Relaxed structures: LiNi2P2

In LiNi2P2, one Li atom in 5 was replaced by Mg, Al or Cd. All runs used one cell of 25 atoms, in which the atoms and the lattice relaxed.

LiNi2P2 (I4/mmm), relaxed in r2SCAN:
{"group": "I4/mmm", "cell": {"a": 3.736, "c": 9.13}, "sites": [["Li", "2a", 0, 0, 0], ["Ni", "4d", 0, 0.5, 0.25], ["P", "4e", 0, 0, 0.3816]]}

LiNi2P2 (I4/mmm), relaxed in r2SCAN+SOC:
{"group": "I4/mmm", "cell": {"a": 3.738, "c": 9.126}, "sites": [["Li", "2a", 0, 0, 0], ["Ni", "4d", 0, 0.5, 0.25], ["P", "4e", 0, 0, 0.3815]]}

Mg substituting for Li in LiNi2P2 (I4/mmm), 1 in 5, relaxed in r2SCAN:
{"group": "I4/m", "cell": {"a": 8.395, "c": 9.098}, "sites": [["Li", "8h", 0.0999, 0.7014, 0.5], ["Mg", "2a", 0, 0, 0], ["Ni", "4d", 0, 0.5, 0.25], ["Ni", "16i", 0.0991, 0.199, 0.2475], ["P", "4e", 0, 0, 0.3813], ["P", "16i", 0.1015, 0.6977, 0.1188]]}

Mg substituting for Li in LiNi2P2 (I4/mmm), 1 in 5, relaxed in PBEsol:
{"group": "I4/m", "cell": {"a": 8.379, "c": 9.055}, "sites": [["Li", "8h", 0.1004, 0.7012, 0.5], ["Mg", "2a", 0, 0, 0], ["Ni", "4d", 0, 0.5, 0.25], ["Ni", "16i", 0.0991, 0.1991, 0.2472], ["P", "4e", 0, 0, 0.3808], ["P", "16i", 0.1018, 0.6973, 0.1193]]}

Mg substituting for Li in LiNi2P2 (I4/mmm), 1 in 5, relaxed in r2SCAN+SOC:
{"group": "I4/m", "cell": {"a": 8.397, "c": 9.097}, "sites": [["Li", "8h", 0.0999, 0.7014, 0.5], ["Mg", "2a", 0, 0, 0], ["Ni", "4d", 0, 0.5, 0.25], ["Ni", "16i", 0.0992, 0.199, 0.2475], ["P", "4e", 0, 0, 0.3813], ["P", "16i", 0.1015, 0.6977, 0.1189]]}

Al substituting for Li in LiNi2P2 (I4/mmm), 1 in 5, relaxed in r2SCAN:
{"group": "I4/m", "cell": {"a": 8.456, "c": 8.953}, "sites": [["Al", "2a", 0, 0, 0], ["Li", "8h", 0.102, 0.7014, 0.5], ["Ni", "4d", 0, 0.5, 0.25], ["Ni", "16i", 0.0948, 0.1965, 0.2394], ["P", "4e", 0, 0, 0.3797], ["P", "16i", 0.1069, 0.6936, 0.1204]]}

Al substituting for Li in LiNi2P2 (I4/mmm), 1 in 5, relaxed in PBEsol:
{"group": "I4/m", "cell": {"a": 8.436, "c": 8.914}, "sites": [["Al", "2a", 0, 0, 0], ["Li", "8h", 0.1021, 0.7011, 0.5], ["Ni", "4d", 0, 0.5, 0.25], ["Ni", "16i", 0.0951, 0.197, 0.2397], ["P", "4e", 0, 0, 0.379], ["P", "16i", 0.1069, 0.6938, 0.1208]]}

Al substituting for Li in LiNi2P2 (I4/mmm), 1 in 5, relaxed in r2SCAN+SOC:
{"group": "I4/m", "cell": {"a": 8.454, "c": 8.954}, "sites": [["Al", "2a", 0, 0, 0], ["Li", "8h", 0.102, 0.7014, 0.5], ["Ni", "4d", 0, 0.5, 0.25], ["Ni", "16i", 0.0948, 0.1965, 0.2392], ["P", "4e", 0, 0, 0.3797], ["P", "16i", 0.107, 0.6936, 0.1204]]}

Cd substituting for Li in LiNi2P2 (I4/mmm), 1 in 5, relaxed in r2SCAN:
{"group": "I4/m", "cell": {"a": 8.471, "c": 9.057}, "sites": [["Cd", "2a", 0, 0, 0], ["Li", "8h", 0.1014, 0.7032, 0.5], ["Ni", "4d", 0, 0.5, 0.25], ["Ni", "16i", 0.0988, 0.198, 0.2447], ["P", "4e", 0, 0, 0.3803], ["P", "16i", 0.1039, 0.6931, 0.1203]]}

Cd substituting for Li in LiNi2P2 (I4/mmm), 1 in 5, relaxed in PBEsol:
{"group": "I4/m", "cell": {"a": 8.447, "c": 9.009}, "sites": [["Cd", "2a", 0, 0, 0], ["Li", "8h", 0.1019, 0.7027, 0.5], ["Ni", "4d", 0, 0.5, 0.25], ["Ni", "16i", 0.0984, 0.1981, 0.2441], ["P", "4e", 0, 0, 0.3797], ["P", "16i", 0.1043, 0.6931, 0.1207]]}

Cd substituting for Li in LiNi2P2 (I4/mmm), 1 in 5, relaxed in r2SCAN+SOC:
{"group": "I4/m", "cell": {"a": 8.471, "c": 9.058}, "sites": [["Cd", "2a", 0, 0, 0], ["Li", "8h", 0.1015, 0.7031, 0.5], ["Ni", "4d", 0, 0.5, 0.25], ["Ni", "16i", 0.0987, 0.198, 0.2447], ["P", "4e", 0, 0, 0.3803], ["P", "16i", 0.1039, 0.6931, 0.1203]]}
